Relaxed structures: SnGe3

In SnGe3, one Ge atom in 36 (site 4 of 12) was replaced by Si or P. All runs used one cell of 48 atoms, in which the atoms and the lattice relaxed.

Si substituting for Ge (site 4 of 12) in SnGe3 (Cm), 1 in 36, relaxed in r2SCAN:
48
Lattice="6.2662 -3.6178 -0.0005 6.2664 3.6181 -0.0002 -2.0903 1.2068 27.3039" pbc="T T T"
Ge 6.266 -3.615 0.003
Ge 4.175 -0.001 0.003
Ge 8.357 -0.001 0.002
Ge 6.266 -1.201 0.772
Ge 4.181 2.41 0.773
Ge 8.351 2.41 0.772
Sn 6.266 -1.197 3.427
Sn 4.185 2.408 3.428
Sn 8.348 2.408 3.427
Ge 4.178 -2.412 4.369
Ge 2.089 1.206 4.369
Ge 6.267 1.206 4.418
Ge 4.177 -2.412 6.82
Ge 2.088 1.206 6.82
Si 6.266 1.206 6.819
Ge 4.213 0.021 7.568
Ge 8.319 0.021 7.567
Ge 6.266 3.577 7.568
Sn 4.183 0.004 10.222
Sn 8.349 0.004 10.222
Sn 6.266 3.612 10.222
Ge 2.092 -1.204 11.188
Ge 6.266 -1.21 11.188
Ge 4.173 2.414 11.188
Ge 2.09 -1.204 13.63
Ge 6.265 -1.208 13.63
Ge 4.174 2.414 13.63
Sn 4.177 -2.411 14.598
Sn 2.088 1.206 14.598
Sn 6.266 1.206 14.59
Ge 6.265 1.207 17.245
Ge 4.176 -2.411 17.25
Ge 2.088 1.207 17.25
Ge 4.177 0.001 18.015
Ge 8.354 0.001 18.015
Ge 6.265 3.618 18.016
Ge 4.177 0.001 20.482
Ge 8.354 0.001 20.482
Ge 6.265 3.618 20.482
Ge 2.088 -1.205 21.241
Ge 6.265 -1.205 21.241
Ge 4.176 2.413 21.244
Ge 2.087 -1.205 23.696
Ge 6.265 -1.205 23.696
Ge 4.176 2.413 23.7
Sn 4.176 -2.409 24.652
Sn 2.086 1.206 24.652
Sn 6.266 1.206 24.651

Si substituting for Ge (site 4 of 12) in SnGe3 (Cm), 1 in 36, relaxed in PBEsol:
48
Lattice="6.2569 -3.6124 -0.0018 6.2589 3.6159 -0.0009 -2.0914 1.2075 27.2636" pbc="T T T"
Ge 6.256 -3.609 0.009
Ge 4.169 0 0.009
Ge 8.346 0.001 0.008
Ge 6.258 -1.198 0.765
Ge 4.177 2.408 0.766
Ge 8.341 2.409 0.765
Sn 6.257 -1.193 3.415
Sn 4.18 2.406 3.416
Sn 8.336 2.407 3.415
Ge 4.172 -2.408 4.359
Ge 2.087 1.205 4.36
Ge 6.258 1.206 4.41
Ge 4.17 -2.407 6.811
Ge 2.085 1.206 6.812
Si 6.257 1.207 6.811
Ge 4.208 0.023 7.547
Ge 8.306 0.024 7.546
Ge 6.258 3.574 7.547
Sn 4.176 0.006 10.197
Sn 8.336 0.007 10.196
Sn 6.256 3.61 10.197
Ge 2.089 -1.201 11.168
Ge 6.256 -1.207 11.167
Ge 4.167 2.414 11.169
Ge 2.084 -1.2 13.61
Ge 6.253 -1.204 13.609
Ge 4.165 2.415 13.61
Sn 4.168 -2.406 14.583
Sn 2.083 1.207 14.583
Sn 6.255 1.208 14.573
Ge 4.167 -2.405 17.23
Ge 2.081 1.208 17.231
Ge 6.254 1.209 17.224
Ge 4.169 0.004 17.987
Ge 8.339 0.005 17.986
Ge 6.255 3.617 17.987
Ge 4.167 0.005 20.455
Ge 8.339 0.005 20.454
Ge 6.254 3.618 20.455
Ge 2.082 -1.202 21.206
Ge 6.253 -1.201 21.205
Ge 4.168 2.413 21.209
Ge 2.08 -1.201 23.662
Ge 6.252 -1.2 23.661
Ge 4.167 2.414 23.667
Sn 4.167 -2.404 24.622
Sn 2.08 1.207 24.623
Sn 6.255 1.208 24.622

P substituting for Ge (site 4 of 12) in SnGe3 (Cm), 1 in 36, relaxed in r2SCAN:
48
Lattice="6.2823 -3.6271 -0.0009 6.2834 3.6291 -0.0004 -2.0969 1.2107 27.2681" pbc="T T T"
Ge 6.282 -3.62 0.009
Ge 4.182 -0.003 0.009
Ge 8.384 -0.002 0.008
Ge 6.283 -1.192 0.768
Ge 4.203 2.411 0.769
Ge 8.364 2.412 0.768
Sn 6.283 -1.203 3.428
Sn 4.193 2.417 3.428
Sn 8.373 2.417 3.428
Ge 4.189 -2.418 4.35
Ge 2.095 1.209 4.351
Ge 6.283 1.21 4.432
Ge 4.188 -2.417 6.788
Ge 2.094 1.21 6.789
P 6.282 1.211 6.82
Ge 4.219 0.019 7.558
Ge 8.344 0.02 7.557
Ge 6.283 3.593 7.558
Sn 4.207 0.013 10.218
Sn 8.356 0.013 10.217
Sn 6.282 3.607 10.218
Ge 2.106 -1.202 11.167
Ge 6.282 -1.222 11.167
Ge 4.175 2.427 11.167
Ge 2.098 -1.204 13.618
Ge 6.281 -1.215 13.617
Ge 4.18 2.424 13.618
Sn 4.187 -2.417 14.578
Sn 2.093 1.21 14.578
Sn 6.282 1.211 14.557
Ge 4.186 -2.416 17.231
Ge 2.092 1.211 17.231
Ge 6.282 1.211 17.218
Ge 4.188 0.003 17.987
Ge 8.375 0.003 17.987
Ge 6.281 3.629 17.987
Ge 4.187 0.004 20.456
Ge 8.374 0.003 20.455
Ge 6.28 3.629 20.456
Ge 2.092 -1.208 21.209
Ge 6.281 -1.208 21.209
Ge 4.186 2.421 21.217
Ge 2.092 -1.207 23.667
Ge 6.28 -1.207 23.667
Ge 4.186 2.421 23.678
Sn 4.186 -2.412 24.62
Sn 2.088 1.209 24.62
Sn 6.284 1.21 24.618

P substituting for Ge (site 4 of 12) in SnGe3 (Cm), 1 in 36, relaxed in PBEsol:
48
Lattice="6.2676 -3.6186 -0.0018 6.2712 3.6248 -0.0009 -2.0952 1.2097 27.2483" pbc="T T T"
Ge 6.268 -3.61 0.013
Ge 4.172 -0.002 0.014
Ge 8.368 -0.001 0.011
Ge 6.27 -1.187 0.766
Ge 4.197 2.407 0.767
Ge 8.346 2.409 0.766
Sn 6.269 -1.197 3.42
Sn 4.186 2.413 3.421
Sn 8.355 2.415 3.42
Ge 4.18 -2.413 4.345
Ge 2.092 1.207 4.346
Ge 6.271 1.21 4.43
Ge 4.177 -2.411 6.784
Ge 2.088 1.209 6.785
P 6.267 1.212 6.814
Ge 4.217 0.024 7.542
Ge 8.319 0.027 7.539
Ge 6.271 3.581 7.542
Sn 4.199 0.017 10.196
Sn 8.333 0.019 10.194
Sn 6.268 3.601 10.196
Ge 2.103 -1.196 11.156
Ge 6.267 -1.221 11.155
Ge 4.163 2.427 11.156
Ge 2.091 -1.199 13.604
Ge 6.264 -1.21 13.603
Ge 4.168 2.424 13.604
Sn 4.174 -2.41 14.576
Sn 2.086 1.21 14.577
Sn 6.266 1.212 14.551
Ge 4.174 -2.409 17.223
Ge 2.085 1.211 17.224
Ge 6.266 1.213 17.207
Ge 4.177 0.006 17.975
Ge 8.354 0.007 17.974
Ge 6.266 3.625 17.975
Ge 4.176 0.007 20.444
Ge 8.354 0.007 20.443
Ge 6.265 3.626 20.444
Ge 2.086 -1.203 21.193
Ge 6.265 -1.203 21.192
Ge 4.176 2.42 21.203
Ge 6.263 -1.202 23.65
Ge 2.084 -1.203 23.651
Ge 4.175 2.42 23.665
Sn 4.174 -2.404 24.61
Sn 2.081 1.208 24.611
Sn 6.27 1.21 24.608
